Relaxed structures: In4PAs3

One point defect at a time was put into In4PAs3: As vacancy (site 3 of 3); In vacancy (site 3 of 4); In vacancy (site 4 of 4). The perfect cell has 32 atoms. Its lattice was held, and the atoms relaxed.

A neutral As vacancy (site 3 of 3) in In4PAs3 (R3m), 32-atom cell, relaxed in r2SCAN (VASP):
{"group": "R3m", "cell": {"a": 8.568, "c": 41.973}, "sites": [["As", "3a", 0, 0, 0.2514], ["As", "3a", 0, 0, 0.4998], ["As", "9b", 0, 0.5, 0.251], ["As", "9b", 0.0004, 0.5002, 0.7485], ["As", "9b", 0.0033, 0.5016, 0.4985], ["In", "3a", 0, 0, 0.1868], ["In", "3a", 0, 0, 0.4367], ["In", "3a", 0, 0, 0.6932], ["In", "3a", 0, 0, 0.9393], ["In", "9b", 0.0138, 0.5069, 0.4349], ["In", "9b", 0.1668, 0.3335, 0.5213], ["In", "9b", 0.1676, 0.3352, 0.2733], ["In", "9b", 0.1677, 0.3354, 0.0188], ["P", "3a", 0, 0, 0.0003], ["P", "9b", 0.1693, 0.3387, 0.3348]]}

A neutral As vacancy (site 3 of 3) in In4PAs3 (R3m), 32-atom cell, relaxed in PBEsol (Quantum ESPRESSO):
{"group": "R3m", "cell": {"a": 8.535, "c": 41.803}, "sites": [["As", "3a", 0, 0, 0.2513], ["As", "3a", 0, 0, 0.4997], ["As", "9b", 0, 0.5, 0.2511], ["As", "9b", 0.001, 0.5005, 0.7485], ["As", "9b", 0.0037, 0.5019, 0.4984], ["In", "3a", 0, 0, 0.1866], ["In", "3a", 0, 0, 0.4365], ["In", "3a", 0, 0, 0.6934], ["In", "3a", 0, 0, 0.9395], ["In", "9b", 0.0165, 0.5082, 0.4347], ["In", "9b", 0.1667, 0.3335, 0.5213], ["In", "9b", 0.1676, 0.3352, 0.2734], ["In", "9b", 0.1678, 0.3356, 0.0188], ["P", "3a", 0, 0, 0.0004], ["P", "9b", 0.1696, 0.3393, 0.335]]}

A neutral In vacancy (site 3 of 4) in In4PAs3 (R3m), 32-atom cell, relaxed in r2SCAN (VASP):
{"group": "R3m", "cell": {"a": 8.568, "c": 41.973}, "sites": [["As", "3a", 0, 0, 0.2508], ["As", "3a", 0, 0, 0.4999], ["As", "3a", 0, 0, 0.7401], ["As", "9b", 0.0006, 0.5003, 0.2516], ["As", "9b", 0.0024, 0.5012, 0.7491], ["As", "9b", 0.0025, 0.5012, 0.4991], ["In", "3a", 0, 0, 0.1874], ["In", "3a", 0, 0, 0.4364], ["In", "3a", 0, 0, 0.9404], ["In", "9b", 0.0147, 0.5074, 0.4353], ["In", "9b", 0.1667, 0.3334, 0.5218], ["In", "9b", 0.1668, 0.3335, 0.275], ["In", "9b", 0.1691, 0.3382, 0.019], ["P", "3a", 0, 0, 0.0013], ["P", "9b", 0.169, 0.338, 0.3352]]}

A neutral In vacancy (site 3 of 4) in In4PAs3 (R3m), 32-atom cell, relaxed in PBEsol (Quantum ESPRESSO):
{"group": "R3m", "cell": {"a": 8.535, "c": 41.803}, "sites": [["As", "3a", 0, 0, 0.2513], ["As", "3a", 0, 0, 0.4998], ["As", "3a", 0, 0, 0.7357], ["As", "9b", 0.001, 0.5005, 0.2519], ["As", "9b", 0.0031, 0.5015, 0.4986], ["As", "9b", 0.0032, 0.5016, 0.7489], ["In", "3a", 0, 0, 0.1874], ["In", "3a", 0, 0, 0.4361], ["In", "3a", 0, 0, 0.941], ["In", "9b", 0.0203, 0.5101, 0.4346], ["In", "9b", 0.1668, 0.3337, 0.522], ["In", "9b", 0.1669, 0.3337, 0.276], ["In", "9b", 0.1707, 0.3414, 0.0185], ["P", "3a", 0, 0, 0.0018], ["P", "9b", 0.1737, 0.3474, 0.3364]]}

A neutral In vacancy (site 4 of 4) in In4PAs3 (R3m), 32-atom cell, relaxed in r2SCAN (VASP):
{"group": "R3m", "cell": {"a": 8.568, "c": 41.973}, "sites": [["As", "3a", 0, 0, 0.2498], ["As", "3a", 0, 0, 0.7507], ["As", "3a", 0, 0, 0.9921], ["As", "9b", 0.0013, 0.5006, 0.7503], ["As", "9b", 0.0023, 0.5011, 0.9996], ["As", "9b", 0.1795, 0.3589, 0.5844], ["In", "3a", 0, 0, 0.1866], ["In", "3a", 0, 0, 0.4393], ["In", "3a", 0, 0, 0.6874], ["In", "9b", 0.0001, 0.5, 0.4396], ["In", "9b", 0.0132, 0.5066, 0.6866], ["In", "9b", 0.1671, 0.3341, 0.5214], ["In", "9b", 0.1703, 0.3406, 0.2695], ["P", "3a", 0, 0, 0.5009], ["P", "9b", 0.0006, 0.5003, 0.5007]]}

A neutral In vacancy (site 4 of 4) in In4PAs3 (R3m), 32-atom cell, relaxed in PBEsol (Quantum ESPRESSO):
{"group": "R3m", "cell": {"a": 8.535, "c": 41.803}, "sites": [["As", "3a", 0, 0, 0.2502], ["As", "3a", 0, 0, 0.7508], ["As", "3a", 0, 0, 0.989], ["As", "9b", 0.0015, 0.5008, 0.75], ["As", "9b", 0.0027, 0.5014, 0.9993], ["As", "9b", 0.1855, 0.371, 0.5854], ["In", "3a", 0, 0, 0.1869], ["In", "3a", 0, 0, 0.4396], ["In", "3a", 0, 0, 0.6872], ["In", "9b", 0.0169, 0.5084, 0.6861], ["In", "9b", 0.1668, 0.3335, 0.7733], ["In", "9b", 0.1673, 0.3346, 0.5221], ["In", "9b", 0.1725, 0.345, 0.2688], ["P", "3a", 0, 0, 0.5015], ["P", "9b", 0.0007, 0.5004, 0.501]]}
